Relaxed structures: Mg14YSc

The amount of In in Mg14YSc was varied, by putting it in place of one Mg atom (next to 8 Mg) in cells of 32 and 16 atoms. In each cell the atoms and the lattice relaxed.

Mg14YSc (P4/mmm), relaxed in BEEF-vdW (VASP) (doubtful: the k-mesh, or the interpolation on it, may be too coarse):
{"group": "P4/mmm", "cell": {"a": 6.933, "c": 7.771}, "sites": [["Mg", "1b", 0, 0, 0.5], ["Mg", "1d", 0.5, 0.5, 0.5], ["Mg", "2e", 0, 0.5, 0.5], ["Mg", "2f", 0, 0.5, 0], ["Mg", "8r", 0.2543, 0.2543, 0.2596], ["Sc", "1c", 0.5, 0.5, 0], ["Y", "1a", 0, 0, 0]]}

Mg14YSc (P4/mmm), relaxed in r2SCAN+SOC (our DFT code) (doubtful: the k-mesh, or the interpolation on it, may be too coarse):
{"group": "P4/mmm", "cell": {"a": 6.935, "c": 7.712}, "sites": [["Mg", "1b", 0, 0, 0.5], ["Mg", "1d", 0.5, 0.5, 0.5], ["Mg", "2e", 0, 0.5, 0.5], ["Mg", "2f", 0, 0.5, 0], ["Mg", "8r", 0.2548, 0.2548, 0.2607], ["Sc", "1c", 0.5, 0.5, 0], ["Y", "1a", 0, 0, 0]]}

Mg14YSc (P4/mmm), relaxed in HSE06 (our DFT code) (doubtful: the k-mesh, or the interpolation on it, may be too coarse):
{"group": "P4/mmm", "cell": {"a": 6.95, "c": 7.75}, "sites": [["Mg", "1b", 0, 0, 0.5], ["Mg", "1d", 0.5, 0.5, 0.5], ["Mg", "2e", 0, 0.5, 0.5], ["Mg", "2f", 0, 0.5, 0], ["Mg", "8r", 0.2548, 0.2548, 0.2595], ["Sc", "1c", 0.5, 0.5, 0], ["Y", "1a", 0, 0, 0]]}

In substituting for Mg (next to 8 Mg) in Mg14YSc (P4/mmm), 3.57% In, relaxed in r2SCAN (our DFT code) (doubtful: differences from other cells or methods may come from unequal k-meshes, smearings or other settings):
{"group": "I4/mmm", "cell": {"a": 9.789, "c": 15.444}, "sites": [["In", "2b", 0, 0, 0.5], ["Mg", "2a", 0, 0, 0], ["Mg", "4c", 0, 0.5, 0], ["Mg", "8f", 0.25, 0.25, 0.25], ["Mg", "8h", 0.2474, 0.2474, 0], ["Mg", "16n", 0, 0.2446, 0.1211], ["Mg", "16n", 0, 0.2468, 0.3802], ["Sc", "4e", 0, 0, 0.2508], ["Y", "4d", 0, 0.5, 0.25]]}

In substituting for Mg (next to 8 Mg) in Mg14YSc (P4/mmm), 3.57% In, relaxed in PBEsol (our DFT code) (doubtful: differences from other cells or methods may come from unequal k-meshes, smearings or other settings):
{"group": "I4/mmm", "cell": {"a": 9.7, "c": 15.531}, "sites": [["In", "2b", 0, 0, 0.5], ["Mg", "2a", 0, 0, 0], ["Mg", "4c", 0, 0.5, 0], ["Mg", "8f", 0.25, 0.25, 0.25], ["Mg", "8h", 0.2478, 0.2478, 0], ["Mg", "16n", 0, 0.245, 0.1219], ["Mg", "16n", 0, 0.2467, 0.3791], ["Sc", "4e", 0, 0, 0.2503], ["Y", "4d", 0, 0.5, 0.25]]}

In substituting for Mg (next to 8 Mg) in Mg14YSc (P4/mmm), 3.57% In, relaxed in BEEF-vdW (VASP) (doubtful: differences from other cells or methods may come from unequal k-meshes, smearings or other settings):
{"group": "I4/mmm", "cell": {"a": 9.77, "c": 15.676}, "sites": [["In", "2b", 0, 0, 0.5], ["Mg", "2a", 0, 0, 0], ["Mg", "4c", 0, 0.5, 0], ["Mg", "8f", 0.25, 0.25, 0.25], ["Mg", "8h", 0.2472, 0.2472, 0], ["Mg", "16n", 0, 0.245, 0.1216], ["Mg", "16n", 0, 0.2475, 0.3791], ["Sc", "4e", 0, 0, 0.2503], ["Y", "4d", 0, 0.5, 0.25]]}

In substituting for Mg (next to 8 Mg) in Mg14YSc (P4/mmm), 3.57% In, relaxed in r2SCAN+SOC (our DFT code) (doubtful: differences from other cells or methods may come from unequal k-meshes, smearings or other settings):
{"group": "I4/mmm", "cell": {"a": 9.785, "c": 15.451}, "sites": [["In", "2b", 0, 0, 0.5], ["Mg", "2a", 0, 0, 0], ["Mg", "4c", 0, 0.5, 0], ["Mg", "8f", 0.25, 0.25, 0.25], ["Mg", "8h", 0.2474, 0.2474, 0], ["Mg", "16n", 0, 0.2447, 0.121], ["Mg", "16n", 0, 0.2468, 0.3803], ["Sc", "4e", 0, 0, 0.2507], ["Y", "4d", 0, 0.5, 0.25]]}

In substituting for Mg (next to 8 Mg) in Mg14YSc (P4/mmm), 3.57% In, relaxed in HSE06 (our DFT code) (doubtful: differences from other cells or methods may come from unequal k-meshes, smearings or other settings):
{"group": "I4/mmm", "cell": {"a": 9.805, "c": 15.537}, "sites": [["In", "2b", 0, 0, 0.5], ["Mg", "2a", 0, 0, 0], ["Mg", "4c", 0, 0.5, 0], ["Mg", "8f", 0.25, 0.25, 0.25], ["Mg", "8h", 0.2475, 0.2475, 0], ["Mg", "16n", 0, 0.2446, 0.1218], ["Mg", "16n", 0, 0.2472, 0.3794], ["Sc", "4e", 0, 0, 0.2507], ["Y", "4d", 0, 0.5, 0.25]]}

In substituting for Mg (next to 8 Mg) in Mg14YSc (P4/mmm), 7.14% In, relaxed in r2SCAN (our DFT code) (doubtful: the k-mesh, or the interpolation on it, may be too coarse):
{"group": "P4/mmm", "cell": {"a": 6.959, "c": 7.611}, "sites": [["In", "1d", 0.5, 0.5, 0.5], ["Mg", "1b", 0, 0, 0.5], ["Mg", "2e", 0, 0.5, 0.5], ["Mg", "2f", 0, 0.5, 0], ["Mg", "8r", 0.2542, 0.2542, 0.2599], ["Sc", "1c", 0.5, 0.5, 0], ["Y", "1a", 0, 0, 0]]}

In substituting for Mg (next to 8 Mg) in Mg14YSc (P4/mmm), 7.14% In, relaxed in PBEsol (our DFT code) (doubtful: the k-mesh, or the interpolation on it, may be too coarse):
{"group": "P4/mmm", "cell": {"a": 6.911, "c": 7.617}, "sites": [["In", "1d", 0.5, 0.5, 0.5], ["Mg", "1b", 0, 0, 0.5], ["Mg", "2e", 0, 0.5, 0.5], ["Mg", "2f", 0, 0.5, 0], ["Mg", "8r", 0.2541, 0.2541, 0.2581], ["Sc", "1c", 0.5, 0.5, 0], ["Y", "1a", 0, 0, 0]]}

In substituting for Mg (next to 8 Mg) in Mg14YSc (P4/mmm), 7.14% In, relaxed in BEEF-vdW (VASP) (doubtful: the k-mesh, or the interpolation on it, may be too coarse):
{"group": "P4/mmm", "cell": {"a": 6.966, "c": 7.699}, "sites": [["In", "1d", 0.5, 0.5, 0.5], ["Mg", "1b", 0, 0, 0.5], ["Mg", "2e", 0, 0.5, 0.5], ["Mg", "2f", 0, 0.5, 0], ["Mg", "8r", 0.2528, 0.2528, 0.2579], ["Sc", "1c", 0.5, 0.5, 0], ["Y", "1a", 0, 0, 0]]}

In substituting for Mg (next to 8 Mg) in Mg14YSc (P4/mmm), 7.14% In, relaxed in r2SCAN+SOC (our DFT code) (doubtful: the k-mesh, or the interpolation on it, may be too coarse):
{"group": "P4/mmm", "cell": {"a": 6.957, "c": 7.615}, "sites": [["In", "1d", 0.5, 0.5, 0.5], ["Mg", "1b", 0, 0, 0.5], ["Mg", "2e", 0, 0.5, 0.5], ["Mg", "2f", 0, 0.5, 0], ["Mg", "8r", 0.2542, 0.2542, 0.2601], ["Sc", "1c", 0.5, 0.5, 0], ["Y", "1a", 0, 0, 0]]}

In substituting for Mg (next to 8 Mg) in Mg14YSc (P4/mmm), 7.14% In, relaxed in HSE06 (our DFT code) (doubtful: the k-mesh, or the interpolation on it, may be too coarse):
{"group": "P4/mmm", "cell": {"a": 6.973, "c": 7.651}, "sites": [["In", "1d", 0.5, 0.5, 0.5], ["Mg", "1b", 0, 0, 0.5], ["Mg", "2e", 0, 0.5, 0.5], ["Mg", "2f", 0, 0.5, 0], ["Mg", "8r", 0.254, 0.254, 0.2585], ["Sc", "1c", 0.5, 0.5, 0], ["Y", "1a", 0, 0, 0]]}
